Trigonal SnLa2TiO6 from first principles

This crystal was derived from MgLa2TiO6 (R-3) by replacing Mg by Sn.

We optimised the atoms and lattice with plane-wave PBE in VASP, keeping the symmetry. We then ran the hybrid r2SCAN0 (VASP) and local-orbital PBE+U (SIESTA; U = 2.5 eV on Ti 3d) on the result.

Computing times, on virtual CPUs of a shared server
Method | k-points | One run
PBE (VASP) | 5×5×5 | not given
PBE+U (SIESTA) | 5×5×5 | 1.7 min on 4 CPUs
r2SCAN+rVV10 (VASP) | 5×5×5 | not given
r2SCAN0 (VASP) | 3×3×3 | not given
One run is the wall time to compute the 10-atom cell from scratch, at fixed geometry with those k-points, plus any analysis of its bands, orbitals and charges, which differs between methods.

A machine-learned potential finds that this structure, once disturbed, distorts and gains at least 55 meV per atom. The r2SCAN0 k-mesh misses a band edge, which was reached by a step of 0.08 eV along the PBE bands.

data_SnLa2TiO6
_symmetry_space_group_name_H-M 'R-3'
_symmetry_Int_Tables_number 148
_cell_length_a 6.069
_cell_length_b 6.069
_cell_length_c 13.962
_cell_angle_alpha 90
_cell_angle_beta 90
_cell_angle_gamma 120
loop_
_atom_site_label
_atom_site_fract_x
_atom_site_fract_y
_atom_site_fract_z
O1 0.2519 0.2754 0.0849
Sn1 0 0 0.5
Ti1 0 0 0
La1 0 0 0.232

La has 6 O at 2.37 to 2.61 Å; Ti has 6 O at 2.00 Å; Sn has 6 O at 2.45 Å.

At 0 K, PBE finds it unstable, with imaginary vibration at the zone centre (down to 89i cm⁻¹).

Property | Method and value
Band gap (eV) | PBE gives 1.38, r2SCAN0 gives 3.17, PBE+U gives 1.53
Formation energy (eV/atom) | PBE gives −2.813
Volume per atom (Å³) | PBE gives 14.85
Highest TO phonon at Γ (cm⁻¹) | PBE gives 603

In PBE the gap is direct; the valence edge is mainly O p and Sn s; the conduction edge is mainly Ti d. PBE in the program GPAW has no result, as it didn't converge within the allowed steps.